Computed properties of Ta2WC2Si (I4mm)

Ta2WC2Si was modelled from Ta2VC2Si (I4mm; itself made from TaC by substitution) by replacing V by W.

Method
We optimised the atoms and lattice with plane-wave r2SCAN in our DFT code, keeping the symmetry. For comparison we relaxed it with the hybrid HSE06 (our DFT code).

Computing times, on virtual CPUs of a shared AMD EPYC server
Method | k-points | One run
r2SCAN (our DFT code) | 11×11×11 | 90 s on 1 CPU
r2SCAN+SOC (our DFT code) | 11×11×11 | 2.3 min on 1 CPU
MS0 (VASP) | 11×11×11 | not given
HSE06 (our DFT code) | 9×9×9 | 58 s on 6 CPUs
One run is the wall time to compute the 6-atom cell from scratch, at fixed geometry with those k-points, plus any analysis of its bands, orbitals and charges, which differs between methods.

The formation energy's elemental references include diamond-cubic C. The plasma energy is the unscreened one, from the bands' slopes on the Fermi surface, which was sampled on a fine grid of its own, and not on the k-mesh. It is not the plasmon's energy, which is shifted by transitions between bands. Among metals that have been measured, Drude fits to optical data mostly come within 10% of such values for simple and noble metals. They are up to about 40% lower for transition metals and their compounds, and lower still for strongly correlated ones. The mean over directions is a root mean square, and can be far from the value in any one direction: here the values in the basal plane and along c differ by a factor of up to 4.4. Spin-orbit coupling can matter with Ta and W: in tests on metals with 5d elements, it lowered the plasma energy by 5% typically and 17% at most. The product ρλ of resistivity and mean free path follows from the Fermi surface alone, which was sampled on a fine grid of its own, and not on the k-mesh. It assumes one mean free path λ for all electrons, and gives neither ρ nor λ by itself. The smaller it is, the less resistivity a thin film's or wire's surfaces add. As a guide to real films it is rough: among metals that have been measured, fits to resistivity against thickness match it for some, and are larger for most, at times tenfold. The mean over directions is a harmonic one, and can be far from the value in any one direction: here the values in the basal plane and along c differ more than tenfold. Spin-orbit coupling can matter with Ta and W: in tests on W and Pt, it raised ρλ by 10 to 25%. HSE06 tends to make a metal's bands too wide and its moments too large, so a GGA is often nearer to measurement.

Properties
Method | Formation energy (eV/atom) | Volume per atom (Å³) | Drude plasma energy (mean over directions), in eV | Resistivity times mean free path, ρλ (mean over directions), in 10⁻¹⁶ Ω m²
r2SCAN | −0.178 | 13.43 | 4.17 | 13.6
HSE06 | −0.183 | 13.30 | n/a | n/a

It has no band gap in r2SCAN, and the states at the Fermi level are mainly Ta d and W d. It has none in HSE06 either. MS0 in the program VASP disagrees on the formation energy, giving 0.017 eV/atom.

Stability
At 0 K, PBEsol in our DFT code finds an imaginary vibration in a supercell of 384 atoms, which may only come from too few k-points.

Structure
data_Ta2WC2Si
_symmetry_space_group_name_H-M 'I4mm'
_symmetry_Int_Tables_number 107
_cell_length_a 3.05
_cell_length_b 3.05
_cell_length_c 17.32
_cell_angle_alpha 90
_cell_angle_beta 90
_cell_angle_gamma 90
loop_
_atom_site_label
_atom_site_fract_x
_atom_site_fract_y
_atom_site_fract_z
C1 0 0 0.8516
C2 0 0 0.4894
Si1 0 0 0.2092
W1 0 0 0.3599
Ta1 0 0 0.979
Ta2 0 0 0.6109